Relaxed structures: InGa2BSb4

Hydrostatic pressure was applied to InGa2BSb4. The atoms and the lattice relaxed at each pressure.

InGa2BSb4 (R3m), relaxed in r2SCAN+SOC:
{"group": "R3m", "cell": {"a": 4.258, "c": 42.253}, "sites": [["B", "3a", 0, 0, 0.4987], ["Ga", "3a", 0, 0, 0.2439], ["Ga", "3a", 0, 0, 0.7562], ["In", "3a", 0, 0, 0.9989], ["Sb", "3a", 0, 0, 0.1812], ["Sb", "3a", 0, 0, 0.4446], ["Sb", "3a", 0, 0, 0.694], ["Sb", "3a", 0, 0, 0.9325]]}

InGa2BSb4 (R3m), relaxed in HISS:
{"group": "R3m", "cell": {"a": 4.226, "c": 41.952}, "sites": [["B", "3a", 0, 0, 0.4986], ["Ga", "3a", 0, 0, 0.244], ["Ga", "3a", 0, 0, 0.7561], ["In", "3a", 0, 0, 0.999], ["Sb", "3a", 0, 0, 0.1812], ["Sb", "3a", 0, 0, 0.4446], ["Sb", "3a", 0, 0, 0.6938], ["Sb", "3a", 0, 0, 0.9326]]}

InGa2BSb4 (R3m), at 1 GPa, relaxed in r2SCAN:
{"group": "R3m", "cell": {"a": 4.231, "c": 42.071}, "sites": [["B", "3a", 0, 0, 0.4987], ["Ga", "3a", 0, 0, 0.2439], ["Ga", "3a", 0, 0, 0.7562], ["In", "3a", 0, 0, 0.9988], ["Sb", "3a", 0, 0, 0.1813], ["Sb", "3a", 0, 0, 0.4446], ["Sb", "3a", 0, 0, 0.694], ["Sb", "3a", 0, 0, 0.9325]]}

InGa2BSb4 (R3m), at 1 GPa, relaxed in PBEsol:
{"group": "R3m", "cell": {"a": 4.203, "c": 41.911}, "sites": [["B", "3a", 0, 0, 0.4992], ["Ga", "3a", 0, 0, 0.2434], ["Ga", "3a", 0, 0, 0.7564], ["In", "3a", 0, 0, 0.9985], ["Sb", "3a", 0, 0, 0.1808], ["Sb", "3a", 0, 0, 0.4451], ["Sb", "3a", 0, 0, 0.6942], ["Sb", "3a", 0, 0, 0.9323]]}

InGa2BSb4 (R3m), at 1 GPa, relaxed in HSE06:
{"group": "R3m", "cell": {"a": 4.224, "c": 42.049}, "sites": [["B", "3a", 0, 0, 0.4988], ["Ga", "3a", 0, 0, 0.2438], ["Ga", "3a", 0, 0, 0.7562], ["In", "3a", 0, 0, 0.9988], ["Sb", "3a", 0, 0, 0.1811], ["Sb", "3a", 0, 0, 0.4448], ["Sb", "3a", 0, 0, 0.694], ["Sb", "3a", 0, 0, 0.9326]]}

InGa2BSb4 (R3m), at 1 GPa, relaxed in HISS:
{"group": "R3m", "cell": {"a": 4.202, "c": 41.776}, "sites": [["B", "3a", 0, 0, 0.5012], ["Ga", "3a", 0, 0, 0.2439], ["Ga", "3a", 0, 0, 0.7561], ["In", "3a", 0, 0, 0.0011], ["Sb", "3a", 0, 0, 0.0674], ["Sb", "3a", 0, 0, 0.3061], ["Sb", "3a", 0, 0, 0.5554], ["Sb", "3a", 0, 0, 0.8188]]}

InGa2BSb4 (R3m), at 2 GPa, relaxed in r2SCAN:
{"group": "R3m", "cell": {"a": 4.206, "c": 41.895}, "sites": [["B", "3a", 0, 0, 0.4989], ["Ga", "3a", 0, 0, 0.2438], ["Ga", "3a", 0, 0, 0.7562], ["In", "3a", 0, 0, 0.9987], ["Sb", "3a", 0, 0, 0.1812], ["Sb", "3a", 0, 0, 0.4447], ["Sb", "3a", 0, 0, 0.6941], ["Sb", "3a", 0, 0, 0.9325]]}

InGa2BSb4 (R3m), at 2 GPa, relaxed in PBEsol:
{"group": "R3m", "cell": {"a": 4.178, "c": 41.738}, "sites": [["B", "3a", 0, 0, 0.5007], ["Ga", "3a", 0, 0, 0.2436], ["Ga", "3a", 0, 0, 0.7566], ["In", "3a", 0, 0, 0.0016], ["Sb", "3a", 0, 0, 0.0677], ["Sb", "3a", 0, 0, 0.3057], ["Sb", "3a", 0, 0, 0.5549], ["Sb", "3a", 0, 0, 0.8192]]}

InGa2BSb4 (R3m), at 2 GPa, relaxed in HSE06:
{"group": "R3m", "cell": {"a": 4.199, "c": 41.873}, "sites": [["B", "3a", 0, 0, 0.5011], ["Ga", "3a", 0, 0, 0.2438], ["Ga", "3a", 0, 0, 0.7563], ["In", "3a", 0, 0, 0.0013], ["Sb", "3a", 0, 0, 0.0674], ["Sb", "3a", 0, 0, 0.306], ["Sb", "3a", 0, 0, 0.5551], ["Sb", "3a", 0, 0, 0.8189]]}

InGa2BSb4 (R3m), at 2 GPa, relaxed in HISS:
{"group": "R3m", "cell": {"a": 4.179, "c": 41.614}, "sites": [["B", "3a", 0, 0, 0.5011], ["Ga", "3a", 0, 0, 0.2439], ["Ga", "3a", 0, 0, 0.7562], ["In", "3a", 0, 0, 0.0012], ["Sb", "3a", 0, 0, 0.0674], ["Sb", "3a", 0, 0, 0.306], ["Sb", "3a", 0, 0, 0.5553], ["Sb", "3a", 0, 0, 0.8188]]}

InGa2BSb4 (R3m), at 4 GPa, relaxed in r2SCAN:
{"group": "R3m", "cell": {"a": 4.161, "c": 41.561}, "sites": [["B", "3a", 0, 0, 0.5009], ["Ga", "3a", 0, 0, 0.2439], ["Ga", "3a", 0, 0, 0.7564], ["In", "3a", 0, 0, 0.0015], ["Sb", "3a", 0, 0, 0.0676], ["Sb", "3a", 0, 0, 0.3057], ["Sb", "3a", 0, 0, 0.5552], ["Sb", "3a", 0, 0, 0.8188]]}

InGa2BSb4 (R3m), at 4 GPa, relaxed in PBEsol:
{"group": "R3m", "cell": {"a": 4.132, "c": 41.422}, "sites": [["B", "3a", 0, 0, 0.4995], ["Ga", "3a", 0, 0, 0.2432], ["Ga", "3a", 0, 0, 0.7563], ["In", "3a", 0, 0, 0.9981], ["Sb", "3a", 0, 0, 0.1808], ["Sb", "3a", 0, 0, 0.4453], ["Sb", "3a", 0, 0, 0.6945], ["Sb", "3a", 0, 0, 0.9323]]}

InGa2BSb4 (R3m), at 4 GPa, relaxed in r2SCAN+SOC:
{"group": "R3m", "cell": {"a": 4.16, "c": 41.556}, "sites": [["B", "3a", 0, 0, 0.5009], ["Ga", "3a", 0, 0, 0.2438], ["Ga", "3a", 0, 0, 0.7564], ["In", "3a", 0, 0, 0.0016], ["Sb", "3a", 0, 0, 0.0676], ["Sb", "3a", 0, 0, 0.3057], ["Sb", "3a", 0, 0, 0.5552], ["Sb", "3a", 0, 0, 0.8188]]}

InGa2BSb4 (R3m), at 4 GPa, relaxed in HSE06:
{"group": "R3m", "cell": {"a": 4.154, "c": 41.56}, "sites": [["B", "3a", 0, 0, 0.5009], ["Ga", "3a", 0, 0, 0.2439], ["Ga", "3a", 0, 0, 0.7565], ["In", "3a", 0, 0, 0.0015], ["Sb", "3a", 0, 0, 0.0675], ["Sb", "3a", 0, 0, 0.3058], ["Sb", "3a", 0, 0, 0.555], ["Sb", "3a", 0, 0, 0.819]]}

InGa2BSb4 (R3m), at 4 GPa, relaxed in HISS:
{"group": "R3m", "cell": {"a": 4.138, "c": 41.324}, "sites": [["B", "3a", 0, 0, 0.5009], ["Ga", "3a", 0, 0, 0.2439], ["Ga", "3a", 0, 0, 0.7563], ["In", "3a", 0, 0, 0.0014], ["Sb", "3a", 0, 0, 0.0674], ["Sb", "3a", 0, 0, 0.3059], ["Sb", "3a", 0, 0, 0.5552], ["Sb", "3a", 0, 0, 0.8189]]}
